Relaxed structures: Li2BF5

In Li2BF5, one B atom in 4 was replaced by Si, Zn or Ge. All runs used one cell of 32 atoms, in which the atoms and the lattice relaxed.

Li2BF5 (Fddd), relaxed in r2SCAN (VASP):
{"group": "Fddd", "origin": 2, "cell": {"a": 7.257, "b": 7.265, "c": 11.858}, "sites": [["B", "8a", 0.125, 0.125, 0.125], ["F", "8b", 0.125, 0.125, 0.625], ["F", "32h", 0.0126, 0.0126, 0.1922], ["Li", "16d", 0, 0, 0.5]]}

Li2BF5 (started in Fddd), relaxed in PBEsol (Quantum ESPRESSO) (doubtful: it relaxed to a cell whose proportions differ from the given one's by over 8%):
{"group": "I4_1/amd", "origin": 2, "cell": {"a": 5.217, "c": 11.867}, "sites": [["B", "4b", 0, 0.25, 0.375], ["F", "4a", 0, 0.25, 0.875], ["F", "16h", 0, 0.028, 0.3078], ["Li", "8c", 0, 0, 0]]}

Li2BF5 (Fddd), relaxed in SOGGA (VASP):
{"group": "Fddd", "origin": 2, "cell": {"a": 7.356, "b": 7.357, "c": 11.844}, "sites": [["B", "8a", 0.125, 0.125, 0.125], ["F", "8b", 0.125, 0.125, 0.625], ["F", "32h", 0.0136, 0.0136, 0.1924], ["Li", "16d", 0, 0, 0.5]]}

Si substituting for B in Li2BF5 (Fddd), 1 in 4, spin-polarized, relaxed in r2SCAN (VASP):
32
Lattice="-2.6695 -2.5941 -5.834 2.668 2.5901 -5.8315 5.3435 -5.189 -0.0011" pbc="T T T"
Si 5.334 -5.194 -11.311
F 1.185 -2.559 -9.551
F 4.181 -2.63 -9.573
F 2.697 -5.201 -8.753
B 0.011 -2.587 -8.77
F 2.649 0.01 -8.745
F 5.329 -3.738 -7.941
F 0 -1.454 -7.944
Li 1.347 -5.163 -7.298
Li 4.02 -5.171 -7.285
Li 1.319 -0.026 -7.284
Li 4.009 -0.018 -7.277
F 2.67 -3.755 -6.599
F 2.673 -1.449 -6.607
F 2.672 -6.487 -6.492
F 2.663 1.284 -6.479
F 5.338 -5.194 -5.828
B 2.667 -2.599 -5.803
F -0.993 -2.601 -5.395
F 6.318 -2.594 -5.409
F 1.521 -2.597 -5.001
F 3.801 -2.597 -4.985
Li 0.093 -3.89 -4.4
Li 5.244 -3.885 -4.406
Li 0.089 -1.31 -4.4
Li 5.256 -1.3 -4.401
F 3.835 -5.225 -3.725
F 1.532 0.033 -3.748
B 2.669 -5.195 -2.936
F 2.667 -4.009 -2.187
F 2.674 -1.178 -2.186
F 2.673 -2.593 -0.014

Si substituting for B in Li2BF5 (Fddd), 1 in 4, spin-polarized, relaxed in PBEsol (Quantum ESPRESSO) (doubtful: it relaxed to a cell whose proportions differ from the given one's by over 8%):
32
Lattice="-2.709 -2.6297 -5.8537 2.7057 2.6279 -5.8515 5.4238 -5.2656 0.0007" pbc="T T T"
Si 5.412 -5.267 -11.331
F 4.255 -2.668 -9.607
F 1.193 -2.601 -9.582
B 0.017 -2.621 -8.802
F 5.408 -3.789 -7.981
F 0.007 -1.477 -7.983
Li 4.071 -5.251 -7.315
Li 1.35 -5.249 -7.316
Li 1.347 -0.016 -7.31
Li 4.068 -0.018 -7.312
F 2.711 -3.791 -6.634
F 2.711 -1.478 -6.631
F 2.713 -6.593 -6.501
F 2.702 1.326 -6.497
B 2.706 -2.635 -5.834
F -0.003 -0.002 -5.847
F -1.024 -2.634 -5.381
F 6.427 -2.635 -5.398
F 1.555 -2.637 -5.031
F 3.846 -2.634 -5.015
Li 0.11 -3.941 -4.415
Li 5.301 -3.946 -4.42
Li 0.116 -1.322 -4.418
Li 5.307 -1.328 -4.416
F 1.577 0.029 -3.763
F 3.875 -5.296 -3.74
B 2.708 -5.275 -2.95
F 5.417 -2.655 -2.92
F 0.009 -2.61 -2.917
F 2.703 -4.092 -2.188
F 2.716 -1.172 -2.184
F 2.71 -2.633 -0.012

Si substituting for B in Li2BF5 (Fddd), 1 in 4, spin-polarized, relaxed in SOGGA (VASP):
32
Lattice="-2.6999 -2.6207 -5.8383 2.697 2.6216 -5.8375 5.4029 -5.2471 0.0017" pbc="T T T"
Si 5.396 -5.246 -11.305
F 4.232 -2.664 -9.581
F 1.182 -2.585 -9.566
B 0.01 -2.608 -8.778
F 5.393 -3.772 -7.95
F 0.005 -1.467 -7.955
Li 1.343 -5.228 -7.295
Li 4.058 -5.232 -7.293
Li 1.341 -0.012 -7.293
Li 4.053 -0.018 -7.296
F 2.698 -3.781 -6.614
F 2.701 -1.468 -6.613
F 2.703 -6.565 -6.488
F 2.693 1.317 -6.487
B 2.698 -2.625 -5.814
F -0.001 0.001 -5.834
F -1.01 -2.624 -5.381
F 6.401 -2.622 -5.389
F 1.551 -2.626 -5.005
F 3.841 -2.625 -4.999
Li 0.107 -3.929 -4.4
Li 5.288 -3.932 -4.403
Li 0.112 -1.316 -4.403
Li 5.291 -1.32 -4.402
F 3.862 -5.285 -3.738
F 1.554 0.036 -3.747
B 2.697 -5.258 -2.942
F 0.001 -2.606 -2.912
F 5.403 -2.641 -2.913
F 2.695 -4.069 -2.189
F 2.704 -1.172 -2.179
F 2.701 -2.625 -0.012

Zn substituting for B in Li2BF5 (Fddd), 1 in 4, spin-polarized, relaxed in r2SCAN (VASP):
{"group": "C222", "cell": {"a": 7.579, "b": 11.828, "c": 7.542}, "sites": [["B", "2c", 0, 0.5, 0.5], ["B", "4k", 0.25, 0.25, 0.7508], ["F", "2b", 0, 0.5, 0], ["F", "2d", 0, 0, 0.5], ["F", "4k", 0.25, 0.25, 0.2553], ["F", "8l", 0.1067, 0.4316, 0.3929], ["F", "8l", 0.1385, 0.3151, 0.86], ["F", "8l", 0.1448, 0.1805, 0.6422], ["F", "8l", 0.1536, 0.0686, 0.1544], ["Li", "8l", 0.1139, 0.3802, 0.1321], ["Li", "8l", 0.1348, 0.1162, 0.3895], ["Zn", "2a", 0, 0, 0]]}

Zn substituting for B in Li2BF5 (Fddd), 1 in 4, spin-polarized, relaxed in PBEsol (Quantum ESPRESSO) (doubtful: it relaxed to a cell whose proportions differ from the given one's by over 8%):
{"group": "C222", "cell": {"a": 7.662, "b": 11.882, "c": 7.637}, "sites": [["B", "2c", 0, 0.5, 0.5], ["B", "4k", 0.25, 0.25, 0.7493], ["F", "2b", 0, 0.5, 0], ["F", "2d", 0, 0, 0.5], ["F", "4k", 0.25, 0.25, 0.2531], ["F", "8l", 0.106, 0.4319, 0.3938], ["F", "8l", 0.14, 0.3153, 0.8571], ["F", "8l", 0.1453, 0.181, 0.6417], ["F", "8l", 0.152, 0.0688, 0.153], ["Li", "8l", 0.1154, 0.3807, 0.1317], ["Li", "8l", 0.1333, 0.1169, 0.3874], ["Zn", "2a", 0, 0, 0]]}

Zn substituting for B in Li2BF5 (Fddd), 1 in 4, spin-polarized, relaxed in SOGGA (VASP):
{"group": "C222", "cell": {"a": 7.651, "b": 11.838, "c": 7.623}, "sites": [["B", "2c", 0, 0.5, 0.5], ["B", "4k", 0.25, 0.25, 0.75], ["F", "2b", 0, 0.5, 0], ["F", "2d", 0, 0, 0.5], ["F", "4k", 0.25, 0.25, 0.2537], ["F", "8l", 0.1062, 0.4316, 0.3935], ["F", "8l", 0.1396, 0.3154, 0.8583], ["F", "8l", 0.1452, 0.1807, 0.6422], ["F", "8l", 0.1525, 0.0685, 0.1536], ["Li", "8l", 0.115, 0.3801, 0.1317], ["Li", "8l", 0.1338, 0.1173, 0.3881], ["Zn", "2a", 0, 0, 0]]}

Ge substituting for B in Li2BF5 (Fddd), 1 in 4, spin-polarized, relaxed in r2SCAN (VASP):
32
Lattice="-2.7139 -2.6036 -5.8307 2.7139 2.6036 -5.8307 5.4186 -5.1987 0" pbc="T T T"
Ge 5.413 -5.201 -11.2
F 4.262 -2.65 -9.587
F 1.144 -2.552 -9.587
B 5.41 -2.617 -8.767
F 2.704 -5.194 -8.747
F 2.703 -0.009 -8.747
F 5.398 -3.76 -7.953
F 0.009 -1.442 -7.953
Li 1.346 -5.184 -7.281
Li 4.061 -0.019 -7.281
Li 4.054 -5.201 -7.245
Li 1.353 -0.002 -7.245
F 2.698 -3.752 -6.593
F 2.708 -1.451 -6.593
F 2.696 -6.431 -6.505
F 2.711 1.229 -6.505
F 5.413 -5.201 -5.808
B 2.703 -2.601 -5.795
F -0.893 -2.603 -5.39
F 6.3 -2.599 -5.39
F 1.569 -2.597 -4.976
F 3.837 -2.605 -4.976
Li 0.153 -3.903 -4.406
Li 5.252 -3.89 -4.39
Li 0.154 -1.313 -4.39
Li 5.253 -1.299 -4.406
F 3.865 -5.253 -3.724
F 1.541 0.05 -3.724
B 2.71 0.018 -2.936
F 2.686 -4.037 -2.188
F 2.72 -1.165 -2.188
F 2.703 -2.601 -0.01

Ge substituting for B in Li2BF5 (Fddd), 1 in 4, spin-polarized, relaxed in PBEsol (Quantum ESPRESSO):
32
Lattice="-2.7532 -2.6393 -5.8609 2.7532 2.6393 -5.8609 5.498 -5.2709 0" pbc="T T T"
Ge 5.492 -5.273 -11.268
F 4.341 -2.684 -9.641
F 1.144 -2.591 -9.641
B 5.488 -2.66 -8.816
F 5.476 -3.82 -8.016
F 0.01 -1.455 -8.016
Li 1.363 -5.261 -7.312
Li 4.11 -5.258 -7.287
Li 1.376 -0.016 -7.287
Li 4.123 -0.014 -7.312
F 2.742 -3.792 -6.628
F 2.744 -1.483 -6.628
F 2.738 -6.531 -6.545
F 2.748 1.257 -6.545
F 5.492 -5.273 -5.837
B 2.743 -2.637 -5.829
F -0.92 -2.639 -5.389
F 6.405 -2.636 -5.389
F 1.601 -2.636 -5.013
F 3.885 -2.639 -5.013
Li 0.161 -3.95 -4.431
Li 5.33 -3.945 -4.413
Li 0.156 -1.33 -4.413
Li 5.325 -1.325 -4.431
F 3.909 -5.321 -3.74
F 1.577 0.046 -3.74
B 2.751 0.025 -2.955
F 0.017 -2.649 -2.925
F 5.469 -2.626 -2.925
F 2.722 -4.128 -2.185
F 2.764 -1.147 -2.185
F 2.743 -2.637 -0.01

Ge substituting for B in Li2BF5 (Fddd), 1 in 4, spin-polarized, relaxed in SOGGA (VASP):
32
Lattice="-2.7433 -2.6309 -5.8419 2.7433 2.6309 -5.8419 5.4797 -5.2557 0" pbc="T T T"
Ge 5.474 -5.258 -11.227
F 4.317 -2.684 -9.612
F 1.151 -2.576 -9.612
B 5.467 -2.656 -8.79
B 0.001 -2.604 -8.79
F 2.749 -0.007 -8.757
F 5.456 -3.811 -7.983
F 0.012 -1.448 -7.983
Li 1.36 -5.242 -7.286
Li 4.1 -5.249 -7.264
Li 1.367 -0.011 -7.264
Li 4.107 -0.018 -7.286
F 2.731 -3.785 -6.605
F 2.736 -1.475 -6.605
F 2.728 -6.509 -6.521
F 2.739 1.249 -6.521
F 5.474 -5.258 -5.819
B 2.734 -2.63 -5.805
F -0.912 -2.63 -5.383
F 6.38 -2.63 -5.383
F 1.593 -2.628 -4.987
F 3.875 -2.632 -4.987
Li 0.153 -3.94 -4.414
Li 5.316 -3.935 -4.395
Li 0.151 -1.325 -4.395
Li 5.315 -1.319 -4.414
F 3.897 -5.312 -3.736
F 1.571 0.053 -3.736
F 5.462 -2.622 -2.915
F 2.712 -4.109 -2.185
F 2.756 -1.151 -2.185
F 2.734 -2.63 -0.013
